Relaxed structures: Zn4Hg3Se3Te4

Biaxial strain was applied to Zn4Hg3Se3Te4 in the (0001) plane. Positive strain is tensile. Indices refer to the conventional cell of the ordered crystal (R3m). The atoms and the rest of the lattice relaxed, so that the only stress is the imposed one.

Zn4Hg3Se3Te4 (R3m), relaxed in SG4 (VASP):
{"group": "R3m", "cell": {"a": 4.283, "c": 74.501}, "sites": [["Hg", "3a", 0, 0, 0.4335], ["Hg", "3a", 0, 0, 0.7133], ["Hg", "3a", 0, 0, 0.8622], ["Se", "3a", 0, 0, 0.4687], ["Se", "3a", 0, 0, 0.6057], ["Se", "3a", 0, 0, 0.8975], ["Te", "3a", 0, 0, 0.0301], ["Te", "3a", 0, 0, 0.1792], ["Te", "3a", 0, 0, 0.3166], ["Te", "3a", 0, 0, 0.7502], ["Zn", "3a", 0, 0, 0.144], ["Zn", "3a", 0, 0, 0.2812], ["Zn", "3a", 0, 0, 0.5728], ["Zn", "3a", 0, 0, 0.995]]}

Zn4Hg3Se3Te4 (R3m), -2% biaxial strain in the (0001) plane, relaxed in r2SCAN (VASP):
{"group": "R3m", "cell": {"a": 4.231, "c": 76.205}, "sites": [["Hg", "3a", 0, 0, 0.1373], ["Hg", "3a", 0, 0, 0.2864], ["Hg", "3a", 0, 0, 0.5662], ["Se", "3a", 0, 0, 0.1027], ["Se", "3a", 0, 0, 0.3946], ["Se", "3a", 0, 0, 0.5316], ["Te", "3a", 0, 0, 0.2502], ["Te", "3a", 0, 0, 0.6838], ["Te", "3a", 0, 0, 0.8211], ["Te", "3a", 0, 0, 0.9704], ["Zn", "3a", 0, 0, 0.0048], ["Zn", "3a", 0, 0, 0.4268], ["Zn", "3a", 0, 0, 0.7184], ["Zn", "3a", 0, 0, 0.8557]]}

Zn4Hg3Se3Te4 (R3m), -2% biaxial strain in the (0001) plane, relaxed in PBEsol (VASP):
{"group": "R3m", "cell": {"a": 4.204, "c": 75.648}, "sites": [["Hg", "3a", 0, 0, 0.1373], ["Hg", "3a", 0, 0, 0.2864], ["Hg", "3a", 0, 0, 0.5661], ["Se", "3a", 0, 0, 0.1028], ["Se", "3a", 0, 0, 0.3945], ["Se", "3a", 0, 0, 0.5316], ["Te", "3a", 0, 0, 0.2501], ["Te", "3a", 0, 0, 0.6838], ["Te", "3a", 0, 0, 0.8211], ["Te", "3a", 0, 0, 0.9703], ["Zn", "3a", 0, 0, 0.0048], ["Zn", "3a", 0, 0, 0.4269], ["Zn", "3a", 0, 0, 0.7185], ["Zn", "3a", 0, 0, 0.8557]]}

Zn4Hg3Se3Te4 (R3m), -2% biaxial strain in the (0001) plane, relaxed in SG4 (VASP):
{"group": "R3m", "cell": {"a": 4.198, "c": 75.648}, "sites": [["Hg", "3a", 0, 0, 0.1372], ["Hg", "3a", 0, 0, 0.2863], ["Hg", "3a", 0, 0, 0.5661], ["Se", "3a", 0, 0, 0.1027], ["Se", "3a", 0, 0, 0.3946], ["Se", "3a", 0, 0, 0.5315], ["Te", "3a", 0, 0, 0.2502], ["Te", "3a", 0, 0, 0.6838], ["Te", "3a", 0, 0, 0.8211], ["Te", "3a", 0, 0, 0.9704], ["Zn", "3a", 0, 0, 0.0048], ["Zn", "3a", 0, 0, 0.4269], ["Zn", "3a", 0, 0, 0.7186], ["Zn", "3a", 0, 0, 0.8557]]}

Zn4Hg3Se3Te4 (R3m), -1% biaxial strain in the (0001) plane, relaxed in r2SCAN (VASP):
{"group": "R3m", "cell": {"a": 4.275, "c": 75.657}, "sites": [["Hg", "3a", 0, 0, 0.4336], ["Hg", "3a", 0, 0, 0.7134], ["Hg", "3a", 0, 0, 0.8625], ["Se", "3a", 0, 0, 0.4685], ["Se", "3a", 0, 0, 0.6056], ["Se", "3a", 0, 0, 0.8974], ["Te", "3a", 0, 0, 0.0298], ["Te", "3a", 0, 0, 0.179], ["Te", "3a", 0, 0, 0.3164], ["Te", "3a", 0, 0, 0.75], ["Zn", "3a", 0, 0, 0.1442], ["Zn", "3a", 0, 0, 0.2815], ["Zn", "3a", 0, 0, 0.5731], ["Zn", "3a", 0, 0, 0.9951]]}

Zn4Hg3Se3Te4 (R3m), -1% biaxial strain in the (0001) plane, relaxed in PBEsol (VASP):
{"group": "R3m", "cell": {"a": 4.246, "c": 75.071}, "sites": [["Hg", "3a", 0, 0, 0.1376], ["Hg", "3a", 0, 0, 0.2866], ["Hg", "3a", 0, 0, 0.5664], ["Se", "3a", 0, 0, 0.1027], ["Se", "3a", 0, 0, 0.3944], ["Se", "3a", 0, 0, 0.5315], ["Te", "3a", 0, 0, 0.25], ["Te", "3a", 0, 0, 0.6835], ["Te", "3a", 0, 0, 0.8209], ["Te", "3a", 0, 0, 0.9701], ["Zn", "3a", 0, 0, 0.0049], ["Zn", "3a", 0, 0, 0.4271], ["Zn", "3a", 0, 0, 0.7186], ["Zn", "3a", 0, 0, 0.8559]]}

Zn4Hg3Se3Te4 (R3m), -1% biaxial strain in the (0001) plane, relaxed in SG4 (VASP):
{"group": "R3m", "cell": {"a": 4.241, "c": 75.071}, "sites": [["Hg", "3a", 0, 0, 0.4337], ["Hg", "3a", 0, 0, 0.7135], ["Hg", "3a", 0, 0, 0.8625], ["Se", "3a", 0, 0, 0.4686], ["Se", "3a", 0, 0, 0.6056], ["Se", "3a", 0, 0, 0.8974], ["Te", "3a", 0, 0, 0.0299], ["Te", "3a", 0, 0, 0.179], ["Te", "3a", 0, 0, 0.3164], ["Te", "3a", 0, 0, 0.75], ["Zn", "3a", 0, 0, 0.1441], ["Zn", "3a", 0, 0, 0.2813], ["Zn", "3a", 0, 0, 0.573], ["Zn", "3a", 0, 0, 0.9951]]}

Zn4Hg3Se3Te4 (R3m), +1% biaxial strain in the (0001) plane, relaxed in r2SCAN (VASP):
{"group": "R3m", "cell": {"a": 4.361, "c": 74.579}, "sites": [["Hg", "3a", 0, 0, 0.1381], ["Hg", "3a", 0, 0, 0.287], ["Hg", "3a", 0, 0, 0.5669], ["Se", "3a", 0, 0, 0.1025], ["Se", "3a", 0, 0, 0.3942], ["Se", "3a", 0, 0, 0.5313], ["Te", "3a", 0, 0, 0.2496], ["Te", "3a", 0, 0, 0.6832], ["Te", "3a", 0, 0, 0.8207], ["Te", "3a", 0, 0, 0.9697], ["Zn", "3a", 0, 0, 0.005], ["Zn", "3a", 0, 0, 0.4272], ["Zn", "3a", 0, 0, 0.7186], ["Zn", "3a", 0, 0, 0.856]]}

Zn4Hg3Se3Te4 (R3m), +1% biaxial strain in the (0001) plane, relaxed in PBEsol (VASP):
{"group": "R3m", "cell": {"a": 4.332, "c": 73.959}, "sites": [["Hg", "3a", 0, 0, 0.4331], ["Hg", "3a", 0, 0, 0.713], ["Hg", "3a", 0, 0, 0.8619], ["Se", "3a", 0, 0, 0.4687], ["Se", "3a", 0, 0, 0.6058], ["Se", "3a", 0, 0, 0.8975], ["Te", "3a", 0, 0, 0.0304], ["Te", "3a", 0, 0, 0.1794], ["Te", "3a", 0, 0, 0.3169], ["Te", "3a", 0, 0, 0.7504], ["Zn", "3a", 0, 0, 0.1439], ["Zn", "3a", 0, 0, 0.2813], ["Zn", "3a", 0, 0, 0.5727], ["Zn", "3a", 0, 0, 0.995]]}

Zn4Hg3Se3Te4 (R3m), +1% biaxial strain in the (0001) plane, relaxed in SG4 (VASP):
{"group": "R3m", "cell": {"a": 4.326, "c": 73.933}, "sites": [["Hg", "3a", 0, 0, 0.138], ["Hg", "3a", 0, 0, 0.287], ["Hg", "3a", 0, 0, 0.5668], ["Se", "3a", 0, 0, 0.1025], ["Se", "3a", 0, 0, 0.3941], ["Se", "3a", 0, 0, 0.5312], ["Te", "3a", 0, 0, 0.2496], ["Te", "3a", 0, 0, 0.6832], ["Te", "3a", 0, 0, 0.8206], ["Te", "3a", 0, 0, 0.9697], ["Zn", "3a", 0, 0, 0.0051], ["Zn", "3a", 0, 0, 0.4273], ["Zn", "3a", 0, 0, 0.7188], ["Zn", "3a", 0, 0, 0.8561]]}

Zn4Hg3Se3Te4 (R3m), +2% biaxial strain in the (0001) plane, relaxed in r2SCAN (VASP):
{"group": "R3m", "cell": {"a": 4.404, "c": 74.071}, "sites": [["Hg", "3a", 0, 0, 0.4328], ["Hg", "3a", 0, 0, 0.7128], ["Hg", "3a", 0, 0, 0.8617], ["Se", "3a", 0, 0, 0.4688], ["Se", "3a", 0, 0, 0.6059], ["Se", "3a", 0, 0, 0.8976], ["Te", "3a", 0, 0, 0.0305], ["Te", "3a", 0, 0, 0.1796], ["Te", "3a", 0, 0, 0.317], ["Te", "3a", 0, 0, 0.7505], ["Zn", "3a", 0, 0, 0.144], ["Zn", "3a", 0, 0, 0.2813], ["Zn", "3a", 0, 0, 0.5728], ["Zn", "3a", 0, 0, 0.9949]]}

Zn4Hg3Se3Te4 (R3m), +2% biaxial strain in the (0001) plane, relaxed in PBEsol (VASP):
{"group": "R3m", "cell": {"a": 4.375, "c": 73.422}, "sites": [["Hg", "3a", 0, 0, 0.4329], ["Hg", "3a", 0, 0, 0.7129], ["Hg", "3a", 0, 0, 0.8616], ["Se", "3a", 0, 0, 0.4689], ["Se", "3a", 0, 0, 0.6059], ["Se", "3a", 0, 0, 0.8975], ["Te", "3a", 0, 0, 0.0306], ["Te", "3a", 0, 0, 0.1795], ["Te", "3a", 0, 0, 0.3171], ["Te", "3a", 0, 0, 0.7506], ["Zn", "3a", 0, 0, 0.1438], ["Zn", "3a", 0, 0, 0.2812], ["Zn", "3a", 0, 0, 0.5726], ["Zn", "3a", 0, 0, 0.9949]]}

Zn4Hg3Se3Te4 (R3m), +2% biaxial strain in the (0001) plane, relaxed in SG4 (VASP):
{"group": "R3m", "cell": {"a": 4.369, "c": 73.38}, "sites": [["Hg", "3a", 0, 0, 0.433], ["Hg", "3a", 0, 0, 0.7129], ["Hg", "3a", 0, 0, 0.8617], ["Se", "3a", 0, 0, 0.4689], ["Se", "3a", 0, 0, 0.606], ["Se", "3a", 0, 0, 0.8976], ["Te", "3a", 0, 0, 0.0306], ["Te", "3a", 0, 0, 0.1795], ["Te", "3a", 0, 0, 0.317], ["Te", "3a", 0, 0, 0.7506], ["Zn", "3a", 0, 0, 0.1438], ["Zn", "3a", 0, 0, 0.2811], ["Zn", "3a", 0, 0, 0.5726], ["Zn", "3a", 0, 0, 0.9949]]}

Zn4Hg3Se3Te4 (R3m), +2% biaxial strain in the (0001) plane, other dimensions held, relaxed in r2SCAN (VASP):
{"group": "R3m", "cell": {"a": 4.404, "c": 75.115}, "sites": [["Hg", "3a", 0, 0, 0.4329], ["Hg", "3a", 0, 0, 0.713], ["Hg", "3a", 0, 0, 0.8617], ["Se", "3a", 0, 0, 0.4685], ["Se", "3a", 0, 0, 0.6058], ["Se", "3a", 0, 0, 0.8974], ["Te", "3a", 0, 0, 0.0305], ["Te", "3a", 0, 0, 0.1794], ["Te", "3a", 0, 0, 0.3169], ["Te", "3a", 0, 0, 0.7504], ["Zn", "3a", 0, 0, 0.144], ["Zn", "3a", 0, 0, 0.2815], ["Zn", "3a", 0, 0, 0.5729], ["Zn", "3a", 0, 0, 0.9951]]}

Zn4Hg3Se3Te4 (R3m), +2% biaxial strain in the (0001) plane, other dimensions held, relaxed in PBEsol (VASP):
{"group": "R3m", "cell": {"a": 4.375, "c": 74.512}, "sites": [["Hg", "3a", 0, 0, 0.4329], ["Hg", "3a", 0, 0, 0.713], ["Hg", "3a", 0, 0, 0.8617], ["Se", "3a", 0, 0, 0.4686], ["Se", "3a", 0, 0, 0.6058], ["Se", "3a", 0, 0, 0.8973], ["Te", "3a", 0, 0, 0.0306], ["Te", "3a", 0, 0, 0.1794], ["Te", "3a", 0, 0, 0.317], ["Te", "3a", 0, 0, 0.7504], ["Zn", "3a", 0, 0, 0.144], ["Zn", "3a", 0, 0, 0.2814], ["Zn", "3a", 0, 0, 0.5728], ["Zn", "3a", 0, 0, 0.9951]]}

Zn4Hg3Se3Te4 (R3m), +2% biaxial strain in the (0001) plane, other dimensions held, relaxed in SG4 (VASP):
{"group": "R3m", "cell": {"a": 4.369, "c": 74.497}, "sites": [["Hg", "3a", 0, 0, 0.433], ["Hg", "3a", 0, 0, 0.713], ["Hg", "3a", 0, 0, 0.8618], ["Se", "3a", 0, 0, 0.4686], ["Se", "3a", 0, 0, 0.6058], ["Se", "3a", 0, 0, 0.8974], ["Te", "3a", 0, 0, 0.0305], ["Te", "3a", 0, 0, 0.1794], ["Te", "3a", 0, 0, 0.317], ["Te", "3a", 0, 0, 0.7504], ["Zn", "3a", 0, 0, 0.1439], ["Zn", "3a", 0, 0, 0.2813], ["Zn", "3a", 0, 0, 0.5728], ["Zn", "3a", 0, 0, 0.9951]]}
